BiGaAl2Sb4 (P-4m2)

BiGaAl2Sb4 was built from InGaAl2Sb4 (P-4m2; itself made from InAlSb2 by substitution) by replacing In by Bi.

The geometry is from PBE (420 eV cutoff) under symmetry constraints. Single-point runs followed with the hybrid HSE06. Values from the machine-learned potential PET-OMat-S and r2SCAN follow a separate relaxation.

Computing times, on virtual CPUs of a shared Intel Xeon (Granite Rapids) server
Method | k-points | One run
PBE | 9×9×3 | 2.1 min on 1 CPU
r2SCAN | 9×9×3 | 2.5 min on 1 CPU
HSE06 | 5×5×2 | 2.9 min on 4 CPUs
PET-OMat-S | n/a | under 1 s on 1 CPU
One run is the wall time to compute the 8-atom cell from scratch, at fixed geometry with those k-points, plus any analysis of its bands, orbitals and charges, which differs between methods.

A machine-learned potential finds that this structure, once disturbed, distorts and gains at least 36 meV per atom. The HSE06 k-mesh misses a band edge, which was reached by a step of 0.36 eV along the PBE bands. Spin-orbit coupling is left out of the properties listed below, though the crystal holds Bi.

The crystal is tetragonal (P-4m2). Its primitive cell in extended XYZ format, in Å:
8
Lattice="4.4833 0 0 0 4.4833 0 0 0 13.2949" pbc="T T T"
Al 0 0 9.702
Al 0 0 3.593
Ga 2.242 2.242 6.647
Bi 2.242 2.242 0
Sb 0 2.242 11.201
Sb 2.242 0 2.094
Sb 0 2.242 5.114
Sb 2.242 0 8.181

Al has 4 Sb at 2.70 to 2.71 Å; Ga has 4 Sb at 2.72 Å; Bi has 4 Sb at 3.07 Å.

At 0 K, PBE finds it unstable against strain.

Band gap (eV): PBE gives 0.11, HSE06 gives 0.47, r2SCAN gives 0.23
Formation energy (eV/atom): PBE gives −0.022, PET-OMat-S gives 0.004, r2SCAN gives −0.071
Volume per atom (Å³): PBE gives 33.40, PET-OMat-S gives 33.49, r2SCAN gives 32.49
Highest TO phonon at Γ (cm⁻¹): PBE gives 302, PET-OMat-S gives 300